Relaxed structures: CrMoN2

Hydrostatic pressure was applied to CrMoN2. The atoms and the lattice relaxed at each pressure.

CrMoN2 (P-3m1), at 2 GPa, relaxed in PBE (doubtful):
{"group": "P-3m1", "cell": {"a": 2.789, "c": 5.391}, "sites": [["Cr", "1a", 0, 0, 0], ["Mo", "1b", 0, 0, 0.5], ["N", "2d", "1/3", "2/3", 0.7684]]}

CrMoN2 (P-3m1), at 4 GPa, relaxed in PBE (doubtful):
{"group": "P-3m1", "cell": {"a": 2.783, "c": 5.383}, "sites": [["Cr", "1a", 0, 0, 0], ["Mo", "1b", 0, 0, 0.5], ["N", "2d", "1/3", "2/3", 0.7685]]}

CrMoN2 (P-3m1), at 8 GPa, relaxed in PBE (doubtful):
{"group": "P-3m1", "cell": {"a": 2.771, "c": 5.37}, "sites": [["Cr", "1a", 0, 0, 0], ["Mo", "1b", 0, 0, 0.5], ["N", "2d", "1/3", "2/3", 0.7687]]}
